Relaxed structures: Mg2GeSiN4

One point defect at a time was put into Mg2GeSiN4: Ge-on-N antisite (site 2 of 4); Mg vacancy (site 2 of 2); Ge-on-Mg antisite (site 2 of 2). The perfect cell has 32 atoms. Its lattice was held, and the atoms relaxed.

A neutral Ge-on-N antisite (site 2 of 4) in Mg2GeSiN4 (Pc), 32-atom cell, spin-polarized, relaxed in PBE (VASP):
32
Lattice="-5.1232 0 -5.4192 5.1262 0 -5.4221 5.1247 -6.5835 -0.0015" pbc="T T T"
Mg 2.545 -2.436 -8.623
Si 2.608 -5.825 -8.528
N 4.345 -5.677 -8.499
N 2.026 -4.329 -7.849
Ge 5.114 -4.169 -7.819
N 2.225 -0.599 -7.541
Mg 0.206 -0.451 -7.424
N 4.689 -4.065 -6.035
Mg 7.746 -4.22 -5.931
Si -2.507 -0.786 -5.855
N -0.401 -4.152 -5.805
Mg 2.598 -4.163 -5.827
N 4.383 -0.951 -5.833
Si 2.652 -0.825 -5.816
N -0.757 -0.887 -5.709
N -3.11 -2.321 -5.277
Ge 5.261 -2.483 -5.206
N 1.875 -2.286 -5.246
Ge 0.014 -2.474 -5.128
Mg 0.061 -5.909 -4.906
Mg 5.16 -5.725 -4.888
N 2.157 -6.013 -4.81
N 7.253 -6.019 -4.823
N -0.361 -2.54 -3.268
Si 2.641 -5.776 -3.132
Mg 1.949 -2.351 -3.132
Ge 4.383 -2.405 -3.113
N 4.372 -5.621 -3.047
N 1.859 -4.361 -2.478
Mg -0.112 -0.748 -2.267
Ge 5.292 -4.251 -2.181
N 1.98 -0.52 -2.066

A neutral Mg vacancy (site 2 of 2) in Mg2GeSiN4 (Pc), 32-atom cell, spin-polarized, relaxed in PBE (VASP):
31
Lattice="-5.1232 0 -5.4192 5.1262 0 -5.4221 5.1247 -6.5835 -0.0015" pbc="T T T"
N 1.849 -2.143 -10.516
Mg 2.576 -2.458 -8.608
Si 2.614 -5.802 -8.507
N 4.351 -5.653 -8.465
N 1.919 -4.313 -7.931
Ge 5.165 -4.13 -7.759
Mg 0.022 -0.801 -7.671
N 2.12 -0.594 -7.518
N 4.599 -4.011 -5.97
Mg 2.43 -4.168 -5.862
N -0.122 -4.026 -5.932
N -0.764 -0.939 -5.771
N 4.36 -0.936 -5.781
Si -2.499 -0.778 -5.833
Si 2.626 -0.802 -5.847
Ge 5.13 -2.467 -5.064
N 1.91 -2.228 -5.129
Mg 5.142 -5.748 -4.973
Ge 0.036 -2.431 -5.024
Mg -0.021 -5.792 -4.939
N 2.104 -6.042 -4.778
N 7.169 -6.187 -4.71
N 4.666 -2.56 -3.245
N -0.462 -2.55 -3.234
Si 2.604 -5.781 -3.08
N 4.352 -5.629 -3.052
Mg 2.564 -2.422 -3.108
N 1.861 -4.286 -2.622
Ge 5.173 -4.126 -2.349
Mg 0.008 -0.782 -2.253
N 2.114 -0.59 -2.08

A neutral Ge-on-Mg antisite (site 2 of 2) in Mg2GeSiN4 (Pc), 32-atom cell, relaxed in PBE (VASP):
32
Lattice="-5.1232 0 -5.4192 5.1262 0 -5.4221 5.1247 -6.5835 -0.0015" pbc="T T T"
N 1.917 -2.206 -10.552
Si 2.595 -5.846 -8.495
N 4.353 -5.623 -8.488
Mg 2.565 -2.419 -8.549
N 1.906 -4.326 -7.916
Ge 5.167 -4.11 -7.773
Mg 0 -0.773 -7.657
N 2.108 -0.553 -7.504
N -0.505 -3.966 -6.001
N 4.685 -4.014 -5.966
Mg 2.591 -4.237 -5.913
Ge 7.654 -4.111 -5.827
Si 2.594 -0.889 -5.811
N 4.354 -0.947 -5.799
Si -2.497 -0.747 -5.763
N -0.753 -0.91 -5.736
N 1.92 -2.427 -5.296
Ge 0.066 -2.427 -5.062
Ge 5.161 -2.434 -5.06
Mg -0.027 -5.776 -4.978
Mg 5.207 -5.778 -4.937
N 2.098 -5.955 -4.778
N 7.133 -6.429 -4.578
N -0.438 -2.542 -3.258
N 4.663 -2.53 -3.262
Mg 2.535 -2.321 -3.24
Si 2.61 -5.753 -3.09
N 4.351 -5.614 -3.053
N 1.932 -4.219 -2.497
Ge 5.168 -4.103 -2.378
Mg 0.033 -0.766 -2.269
N 2.129 -0.583 -1.999
